Crystal record: Mo5RuRhAl (Pmm2)

This crystal was modelled from Mo5RuPtAl (Pmm2; itself made from Mo3Al by substitution) by replacing Pt by Rh.

How was it computed?
We optimised the atoms and lattice with plane-wave PBEsol, keeping the symmetry. For comparison we relaxed it with the hybrid HSE06.

Computing times, on virtual CPUs of a shared AMD EPYC server
Method | k-points | One run
PBEsol | 7×7×7 | 50 s on 1 CPU
r2SCAN | 7×7×7 | 80 s on 1 CPU
HSE06 | 6×6×6 | 79 s on 4 CPUs
HISS | 6×6×6 | 77 s on 4 CPUs
One run is the wall time to compute the 8-atom cell from scratch, at fixed geometry with those k-points, plus any analysis of its bands, orbitals and charges, which differs between methods.

The resistivity is only the part that phonons cause in a perfect, ordered crystal, by the Boltzmann equation with harmonic phonons and no thermal expansion. In tests, half of 74 compounds measured 1.1 to 2 times r2SCAN's value, or 1.2 to 2.1 times PBEsol's, in part from their defects. A quarter measured more, carbides often several times as much, and a few about a third less than was computed. The mean over directions is the inverse of the mean conductivity, and is near a polycrystal's value. HSE06 tends to make a metal's bands too wide and its moments too large, so a GGA is often nearer to measurement.

Where are the atoms?
data_Mo5RuRhAl
_symmetry_space_group_name_H-M 'Pmm2'
_symmetry_Int_Tables_number 25
_cell_length_a 4.875
_cell_length_b 4.894
_cell_length_c 4.927
_cell_angle_alpha 90
_cell_angle_beta 90
_cell_angle_gamma 90
loop_
_atom_site_label
_atom_site_fract_x
_atom_site_fract_y
_atom_site_fract_z
Al1 0 0 0.0065
Mo1 0.2466 0.5 0.0053
Mo2 0 0.2468 0.5067
Mo3 0.5 0 0.7439
Ru1 0.5 0 0.2342
Rh1 0.5 0.5 0.4916

What does the calculation predict?
Property | PBEsol | HSE06
Formation energy (eV/atom) | −0.140 | −0.138
Volume per atom (Å³) | 14.69 | 14.70
Resistivity from phonons at 300 K (mean over directions), in μΩ cm | 47.5 | n/a
Bulk modulus (GPa) | 268 | n/a

It has no band gap in PBEsol, and the states at the Fermi level are mainly Mo d. It has none in HSE06 or HISS either.

What is known of its stability?
At 0 K, PBEsol finds no imaginary vibration in a supercell of 216 atoms.